Ag2Al2S3O (Pc)

This crystal was modelled from AgAlO2 (Pna21) by replacing 75% of the O by S in an ordered pattern.

Method
HSE06: hybrid DFT (our DFT code), gave the structure
G0W0@r2SCAN: many-body GW (VASP), at the HSE06 geometry
r2SCAN: meta-GGA DFT (our DFT code), relaxed for itself

Computing times, on virtual CPUs of a shared AMD EPYC server
Method | k-points | One run
HSE06 (our DFT code) | 3×3×3 | 2.1 min on 2 CPUs
r2SCAN (our DFT code) | 5×4×5 | 2.4 min on 1 CPU
mBJ (VASP) | 5×4×5 | not given
DD-RSH-CAM (VASP) | 3×2×3 | not given
G0W0@r2SCAN (VASP) | 2×2×2 | not given
evGW0@PBEsol (VASP) | 2×2×2 | not given
One run is the wall time to compute the 16-atom cell from scratch, at fixed geometry with those k-points, plus any analysis of its bands, orbitals and charges, which differs between methods. One run of DD-RSH-CAM (VASP) leaves out the run for its permittivity. Semilocal runs correct the energies, forces and stresses of HSE06 (our DFT code) for a coarse k-mesh, and a single run's time leaves them out.

The G0W0@r2SCAN gap is rough, as its basis and k-mesh aren't fully converged. The formation energy's elemental references include the S8 molecule. The HSE06 k-mesh is coarse, which can put its gap about 0.05 eV off.

Structure
The crystal is monoclinic (Pc). Its primitive cell in extended XYZ format, in Å:
16
Lattice="6.5269 0 0 0 7.8773 0.278 0 0.2219 6.1284" pbc="T T T"
O 0.204 4.588 2.133
O 3.059 0.761 5.058
S 6.225 3.348 5.332
S 3.565 7.176 2.407
S 0.758 1.32 2.616
S 5.833 6.952 5.787
S 2.506 5.369 5.82
S 3.957 2.903 2.584
Al 0.384 4.906 0.44
Al 6.166 3.25 3.07
Al 2.88 1.078 3.366
Al 3.625 7.299 6.273
Ag 0.521 0.928 0.133
Ag 5.962 7 3.23
Ag 2.743 4.977 3.337
Ag 3.828 3.173 6.156

Properties
Property | HSE06 | G0W0@r2SCAN | r2SCAN
Band gap (eV) | 2.61 | 2.84 | 1.74
Formation energy (eV/atom) | −1.165 | n/a | −1.207
Volume per atom (Å³) | 19.67 | n/a | 19.10
Harmonic-mean electron mass (m_e) | n/a | n/a | 0.273
Harmonic-mean hole mass (m_e) | n/a | n/a | 1.08

In HSE06 the gap is indirect. The self-consistent evGW0@PBEsol in the program VASP gives a band gap of 2.70 eV.

Stability
At 0 K, HSE06 finds no imaginary vibration at the zone centre. Its HSE06 energy of mixing from AgAlO2 and AgAlS2 in the Pna21 structure is +12 meV/atom.